Relaxed structures: Cu2CdSn

Biaxial strain was applied to Cu2CdSn in the (11-20) plane. Positive strain is tensile. The atoms and the rest of the lattice relaxed, so that the only stress is the imposed one.

Cu2CdSn (P-6m2), -1.2% biaxial strain in the (11-20) plane, relaxed in PBE (GPAW):
{"group": "Amm2", "cell": {"a": 4.943, "b": 4.279, "c": 7.191}, "sites": [["Cd", "2b", 0.5, 0, 0.3287], ["Cu", "4c", 0.2495, 0, 0.6667], ["Sn", "2a", 0, 0, 0.0046]]}

Cu2CdSn (P-6m2), +1.2% biaxial strain in the (11-20) plane, relaxed in PBE (GPAW):
{"group": "Amm2", "cell": {"a": 5.063, "b": 4.12, "c": 7.366}, "sites": [["Cd", "2b", 0.5, 0, 0.6618], ["Cu", "4c", 0.2493, 0, 0.3333], ["Sn", "2a", 0, 0, 0.0049]]}

Cu2CdSn (P-6m2), +2.4% biaxial strain in the (11-20) plane, relaxed in PBE (GPAW):
{"group": "Amm2", "cell": {"a": 5.123, "b": 4.029, "c": 7.453}, "sites": [["Cd", "2b", 0.5, 0, 0.6563], ["Cu", "4c", 0.2491, 0, 0.3333], ["Sn", "2a", 0, 0, 0.0104]]}

Cu2CdSn (P-6m2), +2.4% biaxial strain in the (11-20) plane, other dimensions held, relaxed in PBE (GPAW):
{"group": "Amm2", "cell": {"a": 5.123, "b": 4.202, "c": 7.453}, "sites": [["Cd", "2b", 0.5, 0, 0.6631], ["Cu", "4c", 0.2491, 0, 0.3333], ["Sn", "2a", 0, 0, 0.0036]]}
